Computed properties of MgCd2BeTe4 (Pm)

This crystal was modelled from MgCd2HgS4 (Pm; itself made from CdS by substitution) by replacing Hg by Be, then replacing S by Te.

Method
r2SCAN: meta-GGA DFT (our DFT code), gave the structure
HSE06: hybrid DFT (VASP), at the r2SCAN geometry
PBEsol: plane-wave DFT (our DFT code), relaxed for itself

Computing times, on virtual CPUs of a shared Intel Xeon server
Method | k-points | One run
r2SCAN (our DFT code) | 4×6×3 | 3 min on 1 CPU
PBEsol (our DFT code) | 4×6×3 | 1.9 min on 1 CPU
r2SCAN+D4 (our DFT code) | 4×6×3 | 92 s on 1 CPU
HLE17 (VASP) | 4×6×3 | not given
DD-RSH-CAM (our DFT code) | 2×3×2 | 2.5 min on 1 CPU
HSE06 (VASP) | 2×3×2 | not given
One run is the wall time to compute the 8-atom cell from scratch, at fixed geometry with those k-points, plus any analysis of its bands, orbitals and charges, which differs between methods. One run of DD-RSH-CAM (our DFT code) leaves out the run for its permittivity.

Spin-orbit coupling is left out of the properties listed below, though the crystal holds Te.

Structure
data_MgCd2BeTe4
_symmetry_space_group_name_H-M 'Pm'
_symmetry_Int_Tables_number 6
_cell_length_a 7.32
_cell_length_b 4.421
_cell_length_c 7.779
_cell_angle_alpha 90
_cell_angle_beta 90
_cell_angle_gamma 90
loop_
_atom_site_label
_atom_site_fract_x
_atom_site_fract_y
_atom_site_fract_z
Mg1 0.5026 0 0.3338
Te1 0.1634 0.5 0.8316
Te2 0.6047 0 0.6902
Te3 0.1229 0 0.3392
Te4 0.6115 0.5 0.1364
Cd1 0.9905 0 0.678
Cd2 0.9962 0.5 0.1552
Be1 0.5002 0.5 0.8356

Mg has 4 Te at 2.78 to 2.87 Å; Be has 4 Te at 2.47 to 2.60 Å; Cd has 4 Te at 2.79 to 2.83 Å.

Properties
Property | r2SCAN | HSE06 | PBEsol
Band gap (eV) | 1.88 | 2.23 | 1.34
Formation energy (eV/atom) | −0.614 | n/a | −0.439
Volume per atom (Å³) | 31.47 | n/a | 30.61
Mean static permittivity | 9.3 | n/a | n/a
Bulk modulus (GPa) | n/a | n/a | 42
Harmonic-mean electron mass (m_e) | 0.150 | n/a | 0.121

In r2SCAN the gap is direct; the valence edge is mainly Te p; the conduction edge is mainly Cd s and Te s.

Stability
At 0 K, r2SCAN finds no imaginary vibration at the zone centre, though PBEsol finds a vibration that is very soft or unstable.